Relaxed structures: CClF3

In CClF3 at 4 GPa, every C atom was replaced by Si, Ge or Sn. Each began in the structure of CClF3, and the atoms and the lattice relaxed at 4 GPa within its symmetry.

CClF3 (Cmc21), at 4 GPa, relaxed in LDA (Quantum ESPRESSO):
{"group": "Cmc2_1", "cell": {"a": 6.366, "b": 8.784, "c": 4.234}, "sites": [["C", "4a", 0, 0.3162, 0.4996], ["Cl", "4a", 0, 0.1266, 0.3896], ["F", "4a", 0, 0.3302, 0.8128], ["F", "8b", 0.1692, 0.3868, 0.3862]]}

CClF3 (Cmc21), at 4 GPa, relaxed in PBEsol+D3(BJ) (SIESTA):
{"group": "Cmc2_1", "cell": {"a": 6.447, "b": 8.914, "c": 4.272}, "sites": [["C", "4a", 0, 0.3165, 0.4999], ["Cl", "4a", 0, 0.1272, 0.3895], ["F", "4a", 0, 0.3301, 0.8139], ["F", "8b", 0.1695, 0.3867, 0.3856]]}

SiClF3 (Cmc21), at 4 GPa, relaxed in HSE06+D3 (VASP):
{"group": "Cmc2_1", "cell": {"a": 6.775, "b": 9.643, "c": 4.586}, "sites": [["Cl", "4a", 0, 0.1228, 0.3786], ["F", "4a", 0, 0.3325, 0.8392], ["F", "8b", 0.187, 0.3956, 0.3794], ["Si", "4a", 0, 0.3185, 0.4979]]}

SiClF3 (Cmc21), at 4 GPa, relaxed in rVV10 (our DFT code):
{"group": "Cmc2_1", "cell": {"a": 6.654, "b": 9.633, "c": 4.553}, "sites": [["Cl", "4a", 0, 0.1228, 0.3761], ["F", "4a", 0, 0.3349, 0.8461], ["F", "8b", 0.1923, 0.3988, 0.3769], ["Si", "4a", 0, 0.321, 0.4985]]}

SiClF3 (Cmc21), at 4 GPa, relaxed in r2SCAN+D3(BJ) (our DFT code):
{"group": "Cmc2_1", "cell": {"a": 6.642, "b": 9.607, "c": 4.518}, "sites": [["Cl", "4a", 0, 0.1254, 0.3765], ["F", "4a", 0, 0.3357, 0.8444], ["F", "8b", 0.1901, 0.3995, 0.3775], ["Si", "4a", 0, 0.3225, 0.4986]]}

SiClF3 (Cmc21), at 4 GPa, relaxed in LDA (Quantum ESPRESSO):
{"group": "Cmc2_1", "cell": {"a": 6.506, "b": 9.438, "c": 4.414}, "sites": [["Cl", "4a", 0, 0.1218, 0.3738], ["F", "4a", 0, 0.3362, 0.8528], ["F", "8b", 0.1946, 0.401, 0.3751], ["Si", "4a", 0, 0.3218, 0.4978]]}

GeClF3 (Cmc21), at 4 GPa, relaxed in HSE06+D3 (VASP):
{"group": "Cmc2_1", "cell": {"a": 6.886, "b": 9.869, "c": 4.603}, "sites": [["Cl", "4a", 0, 0.1158, 0.3717], ["F", "4a", 0, 0.334, 0.8625], ["F", "8b", 0.1985, 0.3987, 0.3728], ["Ge", "4a", 0, 0.3146, 0.4947]]}

GeClF3 (Cmc21), at 4 GPa, relaxed in rVV10 (our DFT code):
{"group": "Cmc2_1", "cell": {"a": 6.753, "b": 9.879, "c": 4.594}, "sites": [["Cl", "4a", 0, 0.115, 0.3685], ["F", "4a", 0, 0.3375, 0.8721], ["F", "8b", 0.2065, 0.4023, 0.369], ["Ge", "4a", 0, 0.3171, 0.4959]]}

GeClF3 (Cmc21), at 4 GPa, relaxed in r2SCAN+D3(BJ) (our DFT code):
{"group": "Cmc2_1", "cell": {"a": 6.751, "b": 9.832, "c": 4.546}, "sites": [["Cl", "4a", 0, 0.1187, 0.3696], ["F", "4a", 0, 0.3373, 0.8683], ["F", "8b", 0.2021, 0.4032, 0.3706], ["Ge", "4a", 0, 0.319, 0.4955]]}

GeClF3 (Cmc21), at 4 GPa, relaxed in LDA (Quantum ESPRESSO):
{"group": "Cmc2_1", "cell": {"a": 6.631, "b": 9.656, "c": 4.418}, "sites": [["Cl", "4a", 0, 0.1139, 0.3666], ["F", "4a", 0, 0.3379, 0.8779], ["F", "8b", 0.2068, 0.4042, 0.3685], ["Ge", "4a", 0, 0.3177, 0.4931]]}

SnClF3 (Cmcm), at 4 GPa, relaxed in HSE06+D3 (VASP):
{"group": "Cmcm", "cell": {"a": 8.149, "b": 10.037, "c": 4.01}, "sites": [["Cl", "4c", 0, 0.1154, 0.25], ["F", "4c", 0, 0.4017, 0.75], ["F", "8g", 0.2227, 0.3876, 0.25], ["Sn", "4c", 0, 0.3364, 0.25]]}

SnClF3 (Cmcm), at 4 GPa, relaxed in rVV10 (our DFT code):
{"group": "Cmcm", "cell": {"a": 7.966, "b": 9.91, "c": 4.107}, "sites": [["Cl", "4c", 0, 0.1108, 0.25], ["F", "4c", 0, 0.4102, 0.75], ["F", "8g", 0.2353, 0.3828, 0.25], ["Sn", "4c", 0, 0.3393, 0.25]]}

SnClF3 (Cmcm), at 4 GPa, relaxed in r2SCAN+D3(BJ) (our DFT code):
{"group": "Cmcm", "cell": {"a": 8.041, "b": 9.854, "c": 4.033}, "sites": [["Cl", "4c", 0, 0.1157, 0.25], ["F", "4c", 0, 0.4109, 0.75], ["F", "8g", 0.2282, 0.3863, 0.25], ["Sn", "4c", 0, 0.3422, 0.25]]}

SnClF3 (Cmcm), at 4 GPa, relaxed in LDA (Quantum ESPRESSO):
{"group": "Cmcm", "cell": {"a": 7.788, "b": 9.625, "c": 4.017}, "sites": [["Cl", "4c", 0, 0.1095, 0.25], ["F", "4c", 0, 0.4135, 0.75], ["F", "8g", 0.2366, 0.3844, 0.25], ["Sn", "4c", 0, 0.3409, 0.25]]}

SnClF3 (Cmcm), at 4 GPa, relaxed in PBEsol+D3(BJ) (SIESTA):
{"group": "Cmcm", "cell": {"a": 7.801, "b": 9.732, "c": 4.111}, "sites": [["Cl", "4c", 0, 0.1081, 0.25], ["F", "4c", 0, 0.4143, 0.75], ["F", "8g", 0.2407, 0.3822, 0.25], ["Sn", "4c", 0, 0.3403, 0.25]]}
